Relaxed structures: Y2GeSiO7

Biaxial strain was applied to Y2GeSiO7 in the (010) plane. Positive strain is tensile. Indices refer to the conventional cell of the ordered crystal (Cm). The atoms and the rest of the lattice relaxed, so that the only stress is the imposed one.

Y2GeSiO7 (Cm), -1.5% biaxial strain in the (010) plane, relaxed in PBE (VASP):
{"group": "Cm", "cell": {"a": 6.876, "b": 9.304, "c": 4.82, "beta": 102.21}, "sites": [["Ge", "2a", 0.2241, 0, 0.4041], ["O", "2a", 0.1051, 0.5, 0.2957], ["O", "2a", 0.3886, 0, 0.7351], ["O", "2a", 0.4877, 0.5, 0.488], ["O", "4b", 0.2392, 0.1591, 0.2117], ["O", "4b", 0.2678, 0.353, 0.7826], ["Si", "2a", 0.2766, 0.5, 0.5921], ["Y", "4b", 0.002, 0.3084, 0.9982]]}

Y2GeSiO7 (Cm), -0.75% biaxial strain in the (010) plane, relaxed in PBE (VASP):
{"group": "Cm", "cell": {"a": 6.929, "b": 9.227, "c": 4.857, "beta": 102.21}, "sites": [["Ge", "2a", 0.2232, 0, 0.4064], ["O", "2a", 0.1077, 0.5, 0.295], ["O", "2a", 0.3885, 0, 0.7336], ["O", "2a", 0.4886, 0.5, 0.4921], ["O", "4b", 0.2395, 0.1591, 0.2116], ["O", "4b", 0.2665, 0.3523, 0.7812], ["Si", "2a", 0.2766, 0.5, 0.5909], ["Y", "4b", 0.0018, 0.3078, 0.9982]]}

Y2GeSiO7 (Cm), +0.75% biaxial strain in the (010) plane, relaxed in PBE (VASP):
{"group": "Cm", "cell": {"a": 7.033, "b": 9.077, "c": 4.93, "beta": 102.21}, "sites": [["Ge", "2a", 0.2218, 0, 0.4106], ["O", "2a", 0.1119, 0.5, 0.2943], ["O", "2a", 0.3875, 0, 0.7317], ["O", "2a", 0.4897, 0.5, 0.4972], ["O", "4b", 0.2402, 0.1593, 0.2121], ["O", "4b", 0.2646, 0.351, 0.7785], ["Si", "2a", 0.2769, 0.5, 0.5882], ["Y", "4b", 0.0013, 0.3066, 0.9984]]}

Y2GeSiO7 (Cm), +1.5% biaxial strain in the (010) plane, relaxed in PBE (VASP):
{"group": "Cm", "cell": {"a": 7.086, "b": 9.005, "c": 4.967, "beta": 102.21}, "sites": [["Ge", "2a", 0.2212, 0, 0.4126], ["O", "2a", 0.1137, 0.5, 0.2941], ["O", "2a", 0.3869, 0, 0.7311], ["O", "2a", 0.49, 0.5, 0.4988], ["O", "4b", 0.2404, 0.1595, 0.2125], ["O", "4b", 0.264, 0.3503, 0.7772], ["Si", "2a", 0.2771, 0.5, 0.5869], ["Y", "4b", 0.001, 0.3059, 0.9986]]}

Y2GeSiO7 (Cm), +1.5% biaxial strain in the (010) plane, other dimensions held, relaxed in PBE (VASP):
{"group": "Cm", "cell": {"a": 7.086, "b": 9.151, "c": 4.967, "beta": 102.21}, "sites": [["Ge", "2a", 0.2203, 0, 0.4098], ["O", "2a", 0.114, 0.5, 0.2959], ["O", "2a", 0.3868, 0, 0.7295], ["O", "2a", 0.4902, 0.5, 0.4991], ["O", "4b", 0.2383, 0.1581, 0.2099], ["O", "4b", 0.2658, 0.3518, 0.7796], ["Si", "2a", 0.2781, 0.5, 0.5896], ["Y", "4b", 0.0012, 0.3077, 0.9985]]}
